Relaxed structures: Co3Ga2Ge2

In Co3Ga2Ge2, a fraction x of the Ge atoms was replaced by Sn. Every composition used one cell of 14 atoms with 4 of these sites, and the atoms and the lattice relaxed.

Co3Ga2Ge2 (C2/m), relaxed in r2SCAN:
{"group": "C2/m", "cell": {"a": 5.6, "b": 11.503, "c": 3.888, "beta": 133.97}, "sites": [["Co", "2a", 0, 0, 0], ["Co", "4g", 0, 0.2389, 0], ["Ga", "4h", 0, 0.3842, 0.5], ["Ge", "4h", 0, 0.1233, 0.5]]}

Co3Ga2Ge2 (started in C2/m), relaxed in PBEsol (doubtful: it relaxed to a cell whose proportions differ from the given one's by over 8%):
{"group": "Immm", "cell": {"a": 3.887, "b": 4.027, "c": 11.466}, "sites": [["Co", "2b", 0, 0.5, 0.5], ["Co", "4j", 0, 0.5, 0.2614], ["Ga", "4i", 0, 0, 0.384], ["Ge", "4i", 0, 0, 0.1231]]}

Co6Ga4SnGe3 (C2), relaxed in PBEsol (doubtful: it relaxed to a cell whose proportions differ from the given one's by over 8%):
{"group": "C2", "cell": {"a": 5.671, "b": 11.572, "c": 5.668, "beta": 90.33}, "sites": [["Co", "4c", 0.2365, 0.2473, 0.2382], ["Co", "4c", 0.2386, 0.4917, 0.2415], ["Co", "4c", 0.2491, 0.5146, 0.753], ["Ga", "2a", 0, 0.636, 0], ["Ga", "2a", 0, 0.868, 0], ["Ga", "2b", 0, 0.1332, 0.5], ["Ga", "2b", 0, 0.3671, 0.5], ["Ge", "2a", 0, 0.1243, 0], ["Ge", "2a", 0, 0.3735, 0], ["Ge", "2b", 0, 0.6225, 0.5], ["Sn", "2b", 0, 0.8682, 0.5]]}

Co3Ga2SnGe (C2/c), spin-polarized, relaxed in PBEsol (doubtful: it relaxed to a cell whose proportions differ from the given one's by over 8%):
{"group": "C2/c", "cell": {"a": 5.791, "b": 11.606, "c": 5.745, "beta": 91.37}, "sites": [["Co", "4d", 0.25, 0.25, 0.5], ["Co", "8f", 0.2347, 0.4872, 0.5066], ["Ga", "4e", 0, 0.1316, 0.25], ["Ga", "4e", 0, 0.3657, 0.25], ["Ge", "4e", 0, 0.376, 0.75], ["Sn", "4e", 0, 0.1281, 0.75]]}

Co6Ga4Sn3Ge (C2), spin-polarized, relaxed in PBEsol (doubtful: it relaxed to a cell whose proportions differ from the given one's by over 8%):
{"group": "C2", "cell": {"a": 5.82, "b": 11.766, "c": 5.825, "beta": 92.48}, "sites": [["Co", "4c", 0.2365, 0.4836, 0.2625], ["Co", "4c", 0.2412, 0.2535, 0.2569], ["Co", "4c", 0.2458, 0.5094, 0.744], ["Ga", "2a", 0, 0.1316, 0], ["Ga", "2a", 0, 0.3672, 0], ["Ga", "2b", 0, 0.6334, 0.5], ["Ga", "2b", 0, 0.8672, 0.5], ["Ge", "2b", 0, 0.3759, 0.5], ["Sn", "2a", 0, 0.6276, 0], ["Sn", "2a", 0, 0.8751, 0], ["Sn", "2b", 0, 0.1289, 0.5]]}

Co3Ga2Sn2 (C2/m), spin-polarized, relaxed in r2SCAN:
{"group": "C2/m", "cell": {"a": 5.938, "b": 11.86, "c": 4.073, "beta": 133.19}, "sites": [["Co", "2a", 0, 0, 0], ["Co", "4g", 0, 0.237, 0], ["Ga", "4h", 0, 0.118, 0.5], ["Sn", "4h", 0, 0.3762, 0.5]]}

Co3Ga2Sn2 (C2/m), spin-polarized, relaxed in PBEsol (doubtful: it relaxed to a cell whose proportions differ from the given one's by over 8%):
{"group": "C2/m", "cell": {"a": 5.882, "b": 11.913, "c": 4.017, "beta": 133.04}, "sites": [["Co", "2a", 0, 0, 0], ["Co", "4g", 0, 0.2356, 0], ["Ga", "4h", 0, 0.1176, 0.5], ["Sn", "4h", 0, 0.3767, 0.5]]}
